Relaxed structures: Mg6LaCu2

In Mg6LaCu2, one Mg atom in 24 (site 2 of 3) was replaced by Ca, Cd or Au. All runs used one cell of 36 atoms, in which the atoms and the lattice relaxed.

Mg6LaCu2 (P4/mmm), relaxed in r2SCAN:
{"group": "P4/mmm", "cell": {"a": 4.316, "c": 10.514}, "sites": [["Cu", "2h", 0.5, 0.5, 0.1158], ["La", "1a", 0, 0, 0], ["Mg", "1b", 0, 0, 0.5], ["Mg", "1d", 0.5, 0.5, 0.5], ["Mg", "4i", 0, 0.5, 0.2748]]}

Mg6LaCu2 (P4/mmm), relaxed in PBEsol:
{"group": "P4/mmm", "cell": {"a": 4.29, "c": 10.443}, "sites": [["Cu", "2h", 0.5, 0.5, 0.1152], ["La", "1a", 0, 0, 0], ["Mg", "1b", 0, 0, 0.5], ["Mg", "1d", 0.5, 0.5, 0.5], ["Mg", "4i", 0, 0.5, 0.2729]]}

Mg6LaCu2 (P4/mmm), relaxed in HSE06:
{"group": "P4/mmm", "cell": {"a": 4.348, "c": 10.567}, "sites": [["Cu", "2h", 0.5, 0.5, 0.1174], ["La", "1a", 0, 0, 0], ["Mg", "1b", 0, 0, 0.5], ["Mg", "1d", 0.5, 0.5, 0.5], ["Mg", "4i", 0, 0.5, 0.2754]]}

Mg6LaCu2 (P4/mmm), relaxed in HSE12s:
{"group": "P4/mmm", "cell": {"a": 4.366, "c": 10.573}, "sites": [["Cu", "2h", 0.5, 0.5, 0.118], ["La", "1a", 0, 0, 0], ["Mg", "1b", 0, 0, 0.5], ["Mg", "1d", 0.5, 0.5, 0.5], ["Mg", "4i", 0, 0.5, 0.2758]]}

Ca substituting for Mg (site 2 of 3) in Mg6LaCu2 (P4/mmm), 1 in 24, relaxed in r2SCAN:
{"group": "I4/mmm", "cell": {"a": 8.704, "c": 21.09}, "sites": [["Ca", "2b", 0, 0, 0.5], ["Cu", "4e", 0, 0, 0.1958], ["Cu", "4e", 0, 0, 0.3123], ["Cu", "8g", 0, 0.5, 0.1928], ["La", "8f", 0.25, 0.25, 0.25], ["Mg", "2a", 0, 0, 0], ["Mg", "4c", 0, 0.5, 0], ["Mg", "8h", 0.2394, 0.2394, 0], ["Mg", "16n", 0, 0.2473, 0.1145], ["Mg", "16n", 0, 0.2574, 0.3854]]}

Ca substituting for Mg (site 2 of 3) in Mg6LaCu2 (P4/mmm), 1 in 24, relaxed in PBEsol:
{"group": "I4/mmm", "cell": {"a": 8.649, "c": 20.92}, "sites": [["Ca", "2b", 0, 0, 0.5], ["Cu", "4e", 0, 0, 0.1959], ["Cu", "4e", 0, 0, 0.3116], ["Cu", "8g", 0, 0.5, 0.1929], ["La", "8f", 0.25, 0.25, 0.25], ["Mg", "2a", 0, 0, 0], ["Mg", "4c", 0, 0.5, 0], ["Mg", "8h", 0.2401, 0.2401, 0], ["Mg", "16n", 0, 0.2475, 0.1155], ["Mg", "16n", 0, 0.2564, 0.3847]]}

Ca substituting for Mg (site 2 of 3) in Mg6LaCu2 (P4/mmm), 1 in 24, relaxed in HSE06:
{"group": "I4/mmm", "cell": {"a": 8.773, "c": 21.188}, "sites": [["Ca", "2b", 0, 0, 0.5], ["Cu", "4e", 0, 0, 0.195], ["Cu", "4e", 0, 0, 0.3132], ["Cu", "8g", 0, 0.5, 0.192], ["La", "8f", 0.25, 0.25, 0.25], ["Mg", "2a", 0, 0, 0], ["Mg", "4c", 0, 0.5, 0], ["Mg", "8h", 0.2392, 0.2392, 0], ["Mg", "16n", 0, 0.2474, 0.1143], ["Mg", "16n", 0, 0.2576, 0.3855]]}

Ca substituting for Mg (site 2 of 3) in Mg6LaCu2 (P4/mmm), 1 in 24, relaxed in HSE12s:
{"group": "I4/mmm", "cell": {"a": 8.812, "c": 21.19}, "sites": [["Ca", "2b", 0, 0, 0.5], ["Cu", "4e", 0, 0, 0.1946], ["Cu", "4e", 0, 0, 0.3134], ["Cu", "8g", 0, 0.5, 0.1917], ["La", "8f", 0.25, 0.25, 0.25], ["Mg", "2a", 0, 0, 0], ["Mg", "4c", 0, 0.5, 0], ["Mg", "8h", 0.2393, 0.2393, 0], ["Mg", "16n", 0, 0.2474, 0.114], ["Mg", "16n", 0, 0.2578, 0.3857]]}

Cd substituting for Mg (site 2 of 3) in Mg6LaCu2 (P4/mmm), 1 in 24, relaxed in r2SCAN:
{"group": "I4/mmm", "cell": {"a": 8.605, "c": 21.062}, "sites": [["Cd", "2b", 0, 0, 0.5], ["Cu", "4e", 0, 0, 0.1904], ["Cu", "4e", 0, 0, 0.3057], ["Cu", "8g", 0, 0.5, 0.1921], ["La", "8f", 0.25, 0.25, 0.25], ["Mg", "2a", 0, 0, 0], ["Mg", "4c", 0, 0.5, 0], ["Mg", "8h", 0.2455, 0.2455, 0.5], ["Mg", "16n", 0, 0.2478, 0.3875], ["Mg", "16n", 0, 0.251, 0.1117]]}

Cd substituting for Mg (site 2 of 3) in Mg6LaCu2 (P4/mmm), 1 in 24, relaxed in PBEsol:
{"group": "I4/mmm", "cell": {"a": 8.549, "c": 20.925}, "sites": [["Cd", "2b", 0, 0, 0.5], ["Cu", "4e", 0, 0, 0.1908], ["Cu", "4e", 0, 0, 0.3055], ["Cu", "8g", 0, 0.5, 0.1924], ["La", "8f", 0.25, 0.25, 0.25], ["Mg", "2a", 0, 0, 0], ["Mg", "4c", 0, 0.5, 0], ["Mg", "8h", 0.2453, 0.2453, 0.5], ["Mg", "16n", 0, 0.2477, 0.3866], ["Mg", "16n", 0, 0.2511, 0.1126]]}

Cd substituting for Mg (site 2 of 3) in Mg6LaCu2 (P4/mmm), 1 in 24, relaxed in HSE06:
{"group": "I4/mmm", "cell": {"a": 8.659, "c": 21.215}, "sites": [["Cd", "2b", 0, 0, 0.5], ["Cu", "4e", 0, 0, 0.1898], ["Cu", "4e", 0, 0, 0.3065], ["Cu", "8g", 0, 0.5, 0.1914], ["La", "8f", 0.25, 0.25, 0.25], ["Mg", "2a", 0, 0, 0], ["Mg", "4c", 0, 0.5, 0], ["Mg", "8h", 0.2461, 0.2461, 0.5], ["Mg", "16n", 0, 0.248, 0.3878], ["Mg", "16n", 0, 0.2509, 0.1114]]}

Cd substituting for Mg (site 2 of 3) in Mg6LaCu2 (P4/mmm), 1 in 24, relaxed in HSE12s:
{"group": "I4/mmm", "cell": {"a": 8.697, "c": 21.216}, "sites": [["Cd", "2b", 0, 0, 0.5], ["Cu", "4e", 0, 0, 0.1896], ["Cu", "4e", 0, 0, 0.307], ["Cu", "8g", 0, 0.5, 0.1911], ["La", "8f", 0.25, 0.25, 0.25], ["Mg", "2a", 0, 0, 0], ["Mg", "4c", 0, 0.5, 0], ["Mg", "8h", 0.2465, 0.2465, 0.5], ["Mg", "16n", 0, 0.2481, 0.388], ["Mg", "16n", 0, 0.2508, 0.1112]]}

Au substituting for Mg (site 2 of 3) in Mg6LaCu2 (P4/mmm), 1 in 24, relaxed in r2SCAN:
{"group": "I4/mmm", "cell": {"a": 8.585, "c": 20.889}, "sites": [["Au", "2b", 0, 0, 0.5], ["Cu", "4e", 0, 0, 0.1884], ["Cu", "4e", 0, 0, 0.3043], ["Cu", "8g", 0, 0.5, 0.1915], ["La", "8f", 0.25, 0.25, 0.25], ["Mg", "2a", 0, 0, 0], ["Mg", "4c", 0, 0.5, 0], ["Mg", "8h", 0.2362, 0.2362, 0.5], ["Mg", "16n", 0, 0.244, 0.3887], ["Mg", "16n", 0, 0.2523, 0.1102]]}

Au substituting for Mg (site 2 of 3) in Mg6LaCu2 (P4/mmm), 1 in 24, relaxed in PBEsol:
{"group": "I4/mmm", "cell": {"a": 8.525, "c": 20.779}, "sites": [["Au", "2b", 0, 0, 0.5], ["Cu", "4e", 0, 0, 0.1889], ["Cu", "4e", 0, 0, 0.3043], ["Cu", "8g", 0, 0.5, 0.1919], ["La", "8f", 0.25, 0.25, 0.25], ["Mg", "2a", 0, 0, 0], ["Mg", "4c", 0, 0.5, 0], ["Mg", "8h", 0.2364, 0.2364, 0.5], ["Mg", "16n", 0, 0.2443, 0.3879], ["Mg", "16n", 0, 0.2523, 0.1112]]}

Au substituting for Mg (site 2 of 3) in Mg6LaCu2 (P4/mmm), 1 in 24, relaxed in HSE06:
{"group": "I4/mmm", "cell": {"a": 8.643, "c": 21.011}, "sites": [["Au", "2b", 0, 0, 0.5], ["Cu", "4e", 0, 0, 0.1876], ["Cu", "4e", 0, 0, 0.3051], ["Cu", "8g", 0, 0.5, 0.1907], ["La", "8f", 0.25, 0.25, 0.25], ["Mg", "2a", 0, 0, 0], ["Mg", "4c", 0, 0.5, 0], ["Mg", "8h", 0.2364, 0.2364, 0.5], ["Mg", "16n", 0, 0.244, 0.3891], ["Mg", "16n", 0, 0.2522, 0.1098]]}

Au substituting for Mg (site 2 of 3) in Mg6LaCu2 (P4/mmm), 1 in 24, relaxed in HSE12s:
{"group": "I4/mmm", "cell": {"a": 8.679, "c": 21.013}, "sites": [["Au", "2b", 0, 0, 0.5], ["Cu", "4e", 0, 0, 0.1874], ["Cu", "4e", 0, 0, 0.3056], ["Cu", "8g", 0, 0.5, 0.1904], ["La", "8f", 0.25, 0.25, 0.25], ["Mg", "2a", 0, 0, 0], ["Mg", "4c", 0, 0.5, 0], ["Mg", "8h", 0.2366, 0.2366, 0.5], ["Mg", "16n", 0, 0.2441, 0.3893], ["Mg", "16n", 0, 0.2522, 0.1097]]}
